Relaxed structures: AgC4N3

In AgC4N3, one N atom in 12 (site 2 of 2) was replaced by Be, F or Cl. All runs used one cell of 32 atoms, in which the atoms and the lattice relaxed.

Cl substituting for N (site 2 of 2) in AgC4N3 (Ima2), 1 in 12, relaxed in HSE06+D3 (VASP):
32
Lattice="0.079 -0.2796 6.5117 -7.7707 -0.0747 -0.1006 -0.075 -10.3835 0.4151" pbc="T T T"
C -6.022 -6.485 0.769
C -1.949 -4.033 0.897
Ag -1.858 -9.089 1.071
C -7.25 -6.967 1.197
C -3.203 -3.726 1.438
C -4.864 -6.727 1.506
N -0.525 -7.278 1.641
C -0.798 -3.741 1.635
N -4.234 -3.487 1.913
N -5.302 -10.078 2.021
N -1.962 -0.407 1.994
N -3.887 -6.922 2.099
N -7.638 -3.583 2.185
C -2.07 -0.992 2.989
C -5.196 -9.672 3.098
Ag -2.147 -6.446 3.313
Ag -5.873 -3.866 3.538
C -2.192 -1.676 4.2
Cl -0.033 -9.221 4.334
C -5.226 -9.367 4.475
C -3.465 -2.019 4.658
N -4.552 -2.266 4.993
C -1.068 -1.798 5.016
N -5.811 -5.45 5.089
N -1.752 -5.477 5.143
C -6.398 -9.402 5.206
C -4.027 -9.203 5.201
N -0.115 -1.863 5.678
N -3.083 -9.011 5.841
C -5.867 -6.039 6.084
C -1.791 -4.943 6.17
Ag -6.307 -0.6 6.369

Cl substituting for N (site 2 of 2) in AgC4N3 (Ima2), 1 in 12, relaxed in rVV10 (our DFT code):
32
Lattice="0.0458 -0.2596 6.5793 -7.6795 -0.3325 -0.0746 -0.4249 -9.9231 0.4127" pbc="T T T"
C -6.08 -6.407 0.806
C -2.12 -3.886 0.914
Ag -2.034 -8.776 1.022
C -7.318 -6.903 1.208
C -3.389 -3.589 1.444
N -0.698 -6.974 1.601
C -4.934 -6.61 1.587
C -0.973 -3.576 1.666
N -4.433 -3.342 1.913
N -2.017 -0.489 2.015
N -5.632 -9.791 2.053
N -3.96 -6.794 2.208
N -7.724 -3.644 2.251
C -2.153 -1.046 3.035
C -5.49 -9.374 3.133
Ag -2.174 -6.291 3.374
Ag -5.96 -3.877 3.597
Cl -0.467 -8.854 4.299
C -2.278 -1.708 4.27
C -5.533 -9.072 4.52
C -3.548 -2.075 4.741
N -5.838 -5.449 5.124
N -4.637 -2.345 5.093
C -1.15 -1.803 5.097
C -6.72 -9.18 5.246
N -1.861 -5.303 5.211
C -4.338 -8.846 5.252
N -0.188 -1.851 5.77
N -3.392 -8.616 5.896
C -5.926 -5.985 6.157
C -1.957 -4.775 6.249
Ag -6.322 -0.775 6.463

Cl substituting for N (site 2 of 2) in AgC4N3 (Ima2), 1 in 12, relaxed in r2SCAN+D3(BJ) (our DFT code):
32
Lattice="0.0478 -0.2667 6.5081 -7.6317 -0.3261 -0.076 -0.4158 -9.8791 0.4205" pbc="T T T"
C -6 -6.383 0.823
C -2.09 -3.891 0.927
Ag -2.022 -8.714 1.011
C -7.235 -6.882 1.204
C -3.356 -3.602 1.447
N -0.661 -6.957 1.572
C -4.863 -6.597 1.597
C -0.955 -3.584 1.684
N -4.397 -3.362 1.903
N -5.609 -9.732 2.018
N -2.019 -0.486 1.961
N -3.896 -6.788 2.21
N -7.669 -3.652 2.268
C -2.161 -1.036 2.974
C -5.478 -9.334 3.096
Ag -2.108 -6.284 3.342
Ag -5.908 -3.864 3.585
C -2.289 -1.688 4.204
Cl -0.48 -8.817 4.256
C -5.521 -9.03 4.473
C -3.554 -2.045 4.674
N -4.632 -2.31 5.029
C -1.17 -1.772 5.03
N -5.753 -5.426 5.093
C -6.702 -9.122 5.198
C -4.332 -8.808 5.201
N -1.807 -5.274 5.154
N -0.219 -1.812 5.703
N -3.39 -8.581 5.836
C -5.841 -5.964 6.115
C -1.915 -4.765 6.191
Ag -6.312 -0.761 6.374

Cl substituting for N (site 2 of 2) in AgC4N3 (Ima2), 1 in 12, relaxed in r2SCAN+D3(BJ)-ATM (our DFT code):
32
Lattice="0.0456 -0.2774 6.5157 -7.6363 -0.3075 -0.0725 -0.3908 -9.9458 0.4349" pbc="T T T"
C -5.992 -6.415 0.835
C -2.074 -3.919 0.935
Ag -2.004 -8.771 1.035
C -7.227 -6.912 1.219
C -3.34 -3.639 1.46
N -0.647 -7.005 1.587
C -4.853 -6.636 1.607
C -0.94 -3.615 1.694
N -4.38 -3.408 1.921
N -5.595 -9.786 2.039
N -2.016 -0.488 1.96
N -3.885 -6.831 2.217
N -7.66 -3.667 2.286
C -2.159 -1.039 2.972
C -5.461 -9.387 3.117
Ag -2.1 -6.318 3.352
Ag -5.901 -3.889 3.608
C -2.291 -1.691 4.202
Cl -0.46 -8.87 4.276
C -5.502 -9.085 4.495
C -3.556 -2.045 4.672
N -4.635 -2.307 5.027
C -1.173 -1.774 5.031
N -5.748 -5.449 5.123
C -6.685 -9.172 5.219
C -4.313 -8.871 5.224
N -1.798 -5.299 5.161
N -0.223 -1.814 5.705
N -3.372 -8.651 5.862
C -5.836 -5.998 6.139
C -1.902 -4.796 6.201
Ag -6.322 -0.742 6.38

Cl substituting for N (site 2 of 2) in AgC4N3 (Ima2), 1 in 12, relaxed in LDA (CP2K):
32
Lattice="0.0247 -0.3417 6.4198 -7.529 -0.2964 -0.0461 -0.3802 -9.6925 0.5423" pbc="T T T"
C -5.921 -6.25 0.871
C -2.02 -3.828 0.954
Ag -1.937 -8.596 1.159
C -7.143 -6.743 1.265
C -3.281 -3.607 1.498
N -0.661 -6.862 1.648
C -4.802 -6.465 1.663
C -0.906 -3.525 1.731
N -4.323 -3.427 1.991
N -2.005 -0.46 1.97
N -5.526 -9.589 2.114
N -3.855 -6.666 2.312
N -7.539 -3.567 2.386
C -2.182 -1.033 2.972
C -5.34 -9.163 3.181
Ag -2.037 -6.223 3.297
Ag -5.801 -3.861 3.58
C -2.336 -1.687 4.19
Cl -0.431 -8.705 4.278
C -5.373 -8.882 4.552
C -3.601 -2.036 4.639
N -4.697 -2.287 4.971
C -1.237 -1.739 5.036
N -5.691 -5.35 5.064
N -1.762 -5.234 5.068
C -6.571 -9.033 5.239
C -4.205 -8.692 5.302
N -0.294 -1.731 5.73
N -3.264 -8.498 5.961
C -5.782 -5.902 6.085
C -1.861 -4.741 6.12
Ag -6.232 -0.738 6.277
